Relaxed structures: Ga3AlN4

A uniaxial stress strained Ga3AlN4 along [0001]. Positive strain is tensile. The atoms and the rest of the lattice relaxed, so that the only stress is the imposed one.

Ga3AlN4 (P3m1), -1.6% uniaxial strain along [0001], relaxed in PBEsol (VASP):
{"group": "P3m1", "cell": {"a": 3.174, "c": 10.116}, "sites": [["Al", "1a", 0, 0, 0.7508], ["Ga", "1a", 0, 0, 0.2503], ["Ga", "1c", "2/3", "1/3", 0.5029], ["Ga", "1c", "2/3", "1/3", 0.9972], ["N", "1a", 0, 0, 0.0583], ["N", "1a", 0, 0, 0.5646], ["N", "1c", "2/3", "1/3", 0.311], ["N", "1c", "2/3", "1/3", 0.8049]]}

Ga3AlN4 (P3m1), -0.8% uniaxial strain along [0001], relaxed in PBEsol (VASP):
{"group": "P3m1", "cell": {"a": 3.169, "c": 10.198}, "sites": [["Al", "1a", 0, 0, 0.7504], ["Ga", "1a", 0, 0, 0.2498], ["Ga", "1c", "2/3", "1/3", 0.5024], ["Ga", "1c", "2/3", "1/3", 0.9967], ["N", "1a", 0, 0, 0.0588], ["N", "1a", 0, 0, 0.5651], ["N", "1c", "2/3", "1/3", 0.3115], ["N", "1c", "2/3", "1/3", 0.8054]]}

Ga3AlN4 (P3m1), +0.8% uniaxial strain along [0001], relaxed in PBEsol (VASP):
{"group": "P3m1", "cell": {"a": 3.159, "c": 10.363}, "sites": [["Al", "1a", 0, 0, 0.7496], ["Ga", "1a", 0, 0, 0.2489], ["Ga", "1c", "2/3", "1/3", 0.5015], ["Ga", "1c", "2/3", "1/3", 0.996], ["N", "1a", 0, 0, 0.0596], ["N", "1a", 0, 0, 0.5659], ["N", "1c", "2/3", "1/3", 0.3123], ["N", "1c", "2/3", "1/3", 0.8062]]}

Ga3AlN4 (P3m1), +1.6% uniaxial strain along [0001], relaxed in PBEsol (VASP):
{"group": "P3m1", "cell": {"a": 3.154, "c": 10.445}, "sites": [["Al", "1a", 0, 0, 0.7493], ["Ga", "1a", 0, 0, 0.2486], ["Ga", "1c", "2/3", "1/3", 0.5011], ["Ga", "1c", "2/3", "1/3", 0.9957], ["N", "1a", 0, 0, 0.06], ["N", "1a", 0, 0, 0.5662], ["N", "1c", "2/3", "1/3", 0.3126], ["N", "1c", "2/3", "1/3", 0.8065]]}

Ga3AlN4 (P3m1), +1.6% uniaxial strain along [0001], other dimensions held, relaxed in PBEsol (VASP):
{"group": "P3m1", "cell": {"a": 3.164, "c": 10.445}, "sites": [["Al", "1a", 0, 0, 0.7494], ["Ga", "1a", 0, 0, 0.2487], ["Ga", "1c", "2/3", "1/3", 0.5013], ["Ga", "1c", "2/3", "1/3", 0.9958], ["N", "1a", 0, 0, 0.0599], ["N", "1a", 0, 0, 0.5661], ["N", "1c", "2/3", "1/3", 0.3125], ["N", "1c", "2/3", "1/3", 0.8064]]}
